Relaxed structures: MnAu2Zn

In MnAu2Zn, a fraction x of the Mn atoms was replaced by Fe. Every composition used one cell of 16 atoms with 4 of these sites, and the atoms and the lattice relaxed.

MnAu2Zn (Fm-3m), spin-polarized, relaxed in PBEsol (VASP):
{"group": "Fm-3m", "cell": {"a": 6.266}, "sites": [["Au", "8c", 0.25, 0.25, 0.25], ["Mn", "4a", 0, 0, 0], ["Zn", "4b", 0, 0, 0.5]]}

MnFeAu4Zn2 (P4/mmm), spin-polarized, relaxed in PBEsol (VASP) (doubtful):
{"group": "P4/mmm", "cell": {"a": 4.396, "c": 6.27}, "sites": [["Au", "4i", 0, 0.5, 0.2539], ["Fe", "1d", 0.5, 0.5, 0.5], ["Mn", "1a", 0, 0, 0], ["Zn", "1b", 0, 0, 0.5], ["Zn", "1c", 0.5, 0.5, 0]]}

FeAu2Zn (Fm-3m), spin-polarized, relaxed in PBEsol (VASP):
{"group": "Fm-3m", "cell": {"a": 6.206}, "sites": [["Au", "8c", 0.25, 0.25, 0.25], ["Fe", "4a", 0, 0, 0], ["Zn", "4b", 0, 0, 0.5]]}
